Relaxed structures: Sc2WRh9

In Sc2WRh9, one W atom in 4 was replaced by Nb or Mo. All runs used one cell of 48 atoms, in which the atoms and the lattice relaxed.

Sc2WRh9 (P4/mmm), relaxed in r2SCAN+SOC:
{"group": "P4/mmm", "cell": {"a": 3.869, "c": 11.673}, "sites": [["Rh", "1c", 0.5, 0.5, 0], ["Rh", "2e", 0, 0.5, 0.5], ["Rh", "2h", 0.5, 0.5, 0.3304], ["Rh", "4i", 0, 0.5, 0.1576], ["Sc", "2g", 0, 0, 0.3332], ["W", "1a", 0, 0, 0]]}

Sc2WRh9 (P4/mmm), relaxed in HSE12s:
{"group": "P4/mmm", "cell": {"a": 3.845, "c": 11.592}, "sites": [["Rh", "1c", 0.5, 0.5, 0], ["Rh", "2e", 0, 0.5, 0.5], ["Rh", "2h", 0.5, 0.5, 0.3298], ["Rh", "4i", 0, 0.5, 0.157], ["Sc", "2g", 0, 0, 0.3329], ["W", "1a", 0, 0, 0]]}

Nb substituting for W in Sc2WRh9 (P4/mmm), 1 in 4, relaxed in r2SCAN:
{"group": "I4/mmm", "cell": {"a": 7.746, "c": 23.347}, "sites": [["Nb", "2a", 0, 0, 0], ["Rh", "8h", 0.2479, 0.2479, 0.5], ["Rh", "16m", 0.2498, 0.2498, 0.3346], ["Rh", "16n", 0, 0.2494, 0.4209], ["Rh", "16n", 0, 0.2497, 0.2498], ["Rh", "16n", 0, 0.2526, 0.0795], ["Sc", "4e", 0, 0, 0.1661], ["Sc", "4e", 0, 0, 0.3332], ["Sc", "8g", 0, 0.5, 0.1666], ["W", "2b", 0, 0, 0.5], ["W", "4c", 0, 0.5, 0]]}

Nb substituting for W in Sc2WRh9 (P4/mmm), 1 in 4, relaxed in PBEsol:
{"group": "I4/mmm", "cell": {"a": 7.699, "c": 23.218}, "sites": [["Nb", "2a", 0, 0, 0], ["Rh", "8h", 0.248, 0.248, 0.5], ["Rh", "16m", 0.2498, 0.2498, 0.3346], ["Rh", "16n", 0, 0.2495, 0.4206], ["Rh", "16n", 0, 0.2498, 0.2498], ["Rh", "16n", 0, 0.2524, 0.0798], ["Sc", "4e", 0, 0, 0.1662], ["Sc", "4e", 0, 0, 0.3331], ["Sc", "8g", 0, 0.5, 0.1667], ["W", "2b", 0, 0, 0.5], ["W", "4c", 0, 0.5, 0]]}

Nb substituting for W in Sc2WRh9 (P4/mmm), 1 in 4, relaxed in r2SCAN+SOC:
{"group": "I4/mmm", "cell": {"a": 7.746, "c": 23.348}, "sites": [["Nb", "2a", 0, 0, 0], ["Rh", "8h", 0.2479, 0.2479, 0.5], ["Rh", "16m", 0.2498, 0.2498, 0.3346], ["Rh", "16n", 0, 0.2494, 0.4209], ["Rh", "16n", 0, 0.2497, 0.2498], ["Rh", "16n", 0, 0.2526, 0.0796], ["Sc", "4e", 0, 0, 0.166], ["Sc", "4e", 0, 0, 0.3332], ["Sc", "8g", 0, 0.5, 0.1666], ["W", "2b", 0, 0, 0.5], ["W", "4c", 0, 0.5, 0]]}

Nb substituting for W in Sc2WRh9 (P4/mmm), 1 in 4, relaxed in HSE06:
{"group": "I4/mmm", "cell": {"a": 7.716, "c": 23.247}, "sites": [["Nb", "2a", 0, 0, 0], ["Rh", "8h", 0.2479, 0.2479, 0.5], ["Rh", "16m", 0.2499, 0.2499, 0.3348], ["Rh", "16n", 0, 0.2494, 0.4211], ["Rh", "16n", 0, 0.2497, 0.2498], ["Rh", "16n", 0, 0.2524, 0.0794], ["Sc", "4e", 0, 0, 0.1659], ["Sc", "4e", 0, 0, 0.3334], ["Sc", "8g", 0, 0.5, 0.1665], ["W", "2b", 0, 0, 0.5], ["W", "4c", 0, 0.5, 0]]}

Nb substituting for W in Sc2WRh9 (P4/mmm), 1 in 4, relaxed in HSE12s:
{"group": "I4/mmm", "cell": {"a": 7.696, "c": 23.193}, "sites": [["Nb", "2a", 0, 0, 0], ["Rh", "8h", 0.2479, 0.2479, 0.5], ["Rh", "16m", 0.2499, 0.2499, 0.3349], ["Rh", "16n", 0, 0.2494, 0.4212], ["Rh", "16n", 0, 0.2497, 0.2498], ["Rh", "16n", 0, 0.2524, 0.0793], ["Sc", "4e", 0, 0, 0.1659], ["Sc", "4e", 0, 0, 0.3334], ["Sc", "8g", 0, 0.5, 0.1664], ["W", "2b", 0, 0, 0.5], ["W", "4c", 0, 0.5, 0]]}

Mo substituting for W in Sc2WRh9 (P4/mmm), 1 in 4, relaxed in r2SCAN:
{"group": "I4/mmm", "cell": {"a": 7.736, "c": 23.344}, "sites": [["Mo", "2a", 0, 0, 0], ["Rh", "8h", 0.2498, 0.2498, 0.5], ["Rh", "16m", 0.25, 0.25, 0.1651], ["Rh", "16n", 0, 0.25, 0.4212], ["Rh", "16n", 0, 0.2501, 0.25], ["Rh", "16n", 0, 0.2502, 0.0788], ["Sc", "4e", 0, 0, 0.1666], ["Sc", "4e", 0, 0, 0.3333], ["Sc", "8g", 0, 0.5, 0.1667], ["W", "2b", 0, 0, 0.5], ["W", "4c", 0, 0.5, 0]]}

Mo substituting for W in Sc2WRh9 (P4/mmm), 1 in 4, relaxed in PBEsol:
{"group": "I4/mmm", "cell": {"a": 7.69, "c": 23.217}, "sites": [["Mo", "2a", 0, 0, 0], ["Rh", "8h", 0.2499, 0.2499, 0.5], ["Rh", "16m", 0.25, 0.25, 0.1652], ["Rh", "16n", 0, 0.25, 0.4208], ["Rh", "16n", 0, 0.25, 0.0792], ["Rh", "16n", 0, 0.2501, 0.25], ["Sc", "4e", 0, 0, 0.1667], ["Sc", "4e", 0, 0, 0.3333], ["Sc", "8g", 0, 0.5, 0.1668], ["W", "2b", 0, 0, 0.5], ["W", "4c", 0, 0.5, 0]]}

Mo substituting for W in Sc2WRh9 (P4/mmm), 1 in 4, relaxed in r2SCAN+SOC:
{"group": "I4/mmm", "cell": {"a": 7.737, "c": 23.347}, "sites": [["Mo", "2a", 0, 0, 0], ["Rh", "8h", 0.2498, 0.2498, 0.5], ["Rh", "16m", 0.25, 0.25, 0.1651], ["Rh", "16n", 0, 0.25, 0.4212], ["Rh", "16n", 0, 0.2501, 0.25], ["Rh", "16n", 0, 0.2502, 0.0789], ["Sc", "4e", 0, 0, 0.1666], ["Sc", "4e", 0, 0, 0.3334], ["Sc", "8g", 0, 0.5, 0.1667], ["W", "2b", 0, 0, 0.5], ["W", "4c", 0, 0.5, 0]]}

Mo substituting for W in Sc2WRh9 (P4/mmm), 1 in 4, relaxed in HSE06:
{"group": "I4/mmm", "cell": {"a": 7.707, "c": 23.238}, "sites": [["Mo", "2a", 0, 0, 0], ["Rh", "8h", 0.2499, 0.2499, 0.5], ["Rh", "16m", 0.25, 0.25, 0.165], ["Rh", "16n", 0, 0.25, 0.4214], ["Rh", "16n", 0, 0.2501, 0.25], ["Rh", "16n", 0, 0.2501, 0.0786], ["Sc", "4e", 0, 0, 0.1664], ["Sc", "4e", 0, 0, 0.3335], ["Sc", "8g", 0, 0.5, 0.1665], ["W", "2b", 0, 0, 0.5], ["W", "4c", 0, 0.5, 0]]}

Mo substituting for W in Sc2WRh9 (P4/mmm), 1 in 4, relaxed in HSE12s:
{"group": "I4/mmm", "cell": {"a": 7.688, "c": 23.184}, "sites": [["Mo", "2a", 0, 0, 0], ["Rh", "8h", 0.2499, 0.2499, 0.5], ["Rh", "16m", 0.25, 0.25, 0.1648], ["Rh", "16n", 0, 0.25, 0.4215], ["Rh", "16n", 0, 0.2501, 0.25], ["Rh", "16n", 0, 0.2501, 0.0785], ["Sc", "4e", 0, 0, 0.1664], ["Sc", "4e", 0, 0, 0.3335], ["Sc", "8g", 0, 0.5, 0.1665], ["W", "2b", 0, 0, 0.5], ["W", "4c", 0, 0.5, 0]]}
